Relaxed structures: Rb2SrPbBr6

In Rb2SrPbBr6, every Pb atom was replaced by Ca, Sn or Ba. Each began in the structure of Rb2SrPbBr6, and the atoms and the lattice relaxed within its symmetry.

Rb2SrCaBr6 (P21/c), held on the lattice of Rb2SrPbBr6, relaxed in PBE (GPAW):
{"group": "P2_1/c", "cell": {"a": 11.631, "b": 8.093, "c": 8.489, "beta": 90.48}, "sites": [["Br", "4e", 0.0426, 0.2115, 0.7137], ["Br", "4e", 0.2419, 0.5896, 0.5275], ["Br", "4e", 0.4471, 0.1933, 0.6973], ["Ca", "2a", 0, 0, 0], ["Rb", "4e", 0.2386, 0.0189, 0.4374], ["Sr", "2b", 0.5, 0, 0]]}
